Relaxed structures: Sc2CuSe

Films of Sc2CuSe were cut with (001), (010) or (110) faces. Each has the bulk's composition, and bare surfaces. Indices refer to the conventional cell of the ordered crystal (Cmcm). The in-plane lattice was held at the bulk's, and all atoms relaxed.

Sc2CuSe (Cmcm), relaxed in PBEsol:
{"group": "Cmcm", "cell": {"a": 3.663, "b": 20.955, "c": 3.858}, "sites": [["Cu", "4c", 0, 0.4608, 0.25], ["Sc", "4c", 0, 0.0652, 0.25], ["Sc", "4c", 0, 0.3231, 0.25], ["Se", "4c", 0, 0.1928, 0.25]]}

The (001) surface of Sc2CuSe (Cmcm), 11.6 Å film, relaxed in r2SCAN:
24
Lattice="10.7994 0.0021 0 -0.6412 3.6637 0 0 0 22.6375" pbc="T T F"
Se 6.14 2.962 6.337
Cu 0.563 1.987 6.579
Sc 3.428 2.488 6.694
Sc 8.811 3.43 6.677
Sc 6.751 1.181 8.304
Sc 1.383 0.242 8.443
Cu 9.63 1.685 8.379
Se 4.052 0.709 8.469
Se 6.145 2.963 10.308
Sc 8.815 3.431 10.335
Cu 0.487 1.973 10.352
Sc 3.359 2.476 10.359
Sc 1.343 0.235 12.302
Se 4.013 0.702 12.33
Sc 6.8 1.19 12.278
Cu 9.671 1.693 12.286
Se 6.106 2.957 14.168
Sc 8.775 3.424 14.194
Cu 0.529 1.98 14.259
Sc 3.407 2.484 14.334
Sc 6.73 1.178 15.943
Sc 1.347 0.236 15.96
Cu 9.595 1.679 16.058
Se 4.019 0.703 16.301

The (001) surface of Sc2CuSe (Cmcm), 11.6 Å film, relaxed in PBEsol:
24
Lattice="10.637 0.0021 0 -0.6315 3.6085 0 0 0 22.6375" pbc="T T F"
Se 6.041 2.917 6.346
Cu 0.548 1.955 6.575
Sc 3.399 2.454 6.703
Sc 8.665 3.376 6.689
Sc 6.614 1.157 8.321
Cu 9.503 1.663 8.398
Sc 1.36 0.238 8.456
Se 3.977 0.696 8.48
Se 6.05 2.918 10.309
Sc 8.667 3.376 10.337
Cu 0.476 1.943 10.358
Sc 3.363 2.448 10.372
Sc 1.339 0.234 12.301
Se 3.956 0.692 12.329
Sc 6.642 1.162 12.265
Cu 9.529 1.668 12.279
Cu 0.503 1.948 14.239
Se 6.028 2.915 14.158
Sc 8.645 3.373 14.181
Sc 3.392 2.453 14.316
Sc 1.34 0.235 15.949
Sc 6.606 1.156 15.934
Cu 9.458 1.655 16.063
Se 3.965 0.694 16.291

The (010) surface of Sc2CuSe (Cmcm), 10.5 Å film, relaxed in r2SCAN:
8
Lattice="3.8609 0 0 0 3.7194 0 0 0 21.0806" pbc="T T F"
Se 0.965 1.859 6.324
Sc 2.896 3.719 6.96
Sc 0.965 1.859 9.15
Cu 2.896 3.719 9.687
Cu 0.965 3.719 11.393
Sc 2.896 1.859 11.931
Sc 0.965 3.719 14.121
Se 2.896 1.859 14.757

The (010) surface of Sc2CuSe (Cmcm), 10.5 Å film, relaxed in PBEsol:
8
Lattice="3.8573 0 0 0 3.6633 0 0 0 21.0806" pbc="T T F"
Se 0.964 1.831 6.367
Sc 2.893 3.663 6.996
Sc 0.964 1.831 9.159
Cu 2.893 3.663 9.715
Cu 0.964 3.663 11.366
Sc 2.893 1.831 11.922
Sc 0.964 3.663 14.085
Se 2.893 1.831 14.714

The (110) surface of Sc2CuSe (Cmcm), 10.8 Å film, relaxed in r2SCAN:
24
Lattice="3.8609 0 0 0 10.7994 0 0 0 23.3656" pbc="T T F"
Se 2.896 6.755 6.69
Sc 2.896 9.428 6.805
Sc 2.896 4.071 7.508
Cu 2.896 1.191 7.955
Cu 0.965 10.333 8.24
Sc 0.965 7.36 8.565
Se 0.965 4.687 9.143
Sc 0.965 2.03 9.607
Sc 2.896 10.067 10.156
Se 2.896 7.412 10.513
Sc 2.896 4.696 11.025
Cu 2.896 1.788 11.556
Cu 0.965 0.139 11.81
Sc 0.965 8.03 12.34
Se 0.965 5.314 12.853
Sc 0.965 2.659 13.21
Sc 2.896 10.696 13.759
Se 2.896 8.039 14.223
Sc 2.896 5.367 14.8
Cu 2.896 2.393 15.126
Cu 0.965 0.735 15.41
Sc 0.965 8.655 15.858
Sc 0.965 3.298 16.56
Se 0.965 5.971 16.676

The (110) surface of Sc2CuSe (Cmcm), 10.8 Å film, relaxed in PBEsol:
24
Lattice="3.8573 0 0 0 10.637 0 0 0 23.3656" pbc="T T F"
Se 2.893 6.634 6.743
Sc 2.893 9.265 6.869
Sc 2.893 4.03 7.574
Cu 2.893 1.16 8.022
Cu 0.964 10.195 8.282
Sc 0.964 7.224 8.613
Se 0.964 4.611 9.184
Sc 0.964 2.009 9.655
Sc 2.893 9.912 10.168
Se 2.893 7.306 10.522
Sc 2.893 4.67 11.034
Cu 2.893 1.754 11.553
Cu 0.964 0.144 11.812
Sc 0.964 7.865 12.331
Se 0.964 5.228 12.844
Sc 0.964 2.622 13.198
Sc 2.893 10.525 13.711
Se 2.893 7.924 14.182
Sc 2.893 5.311 14.752
Cu 2.893 2.34 15.084
Cu 0.964 0.738 15.343
Sc 0.964 8.505 15.791
Sc 0.964 3.27 16.497
Se 0.964 5.901 16.623
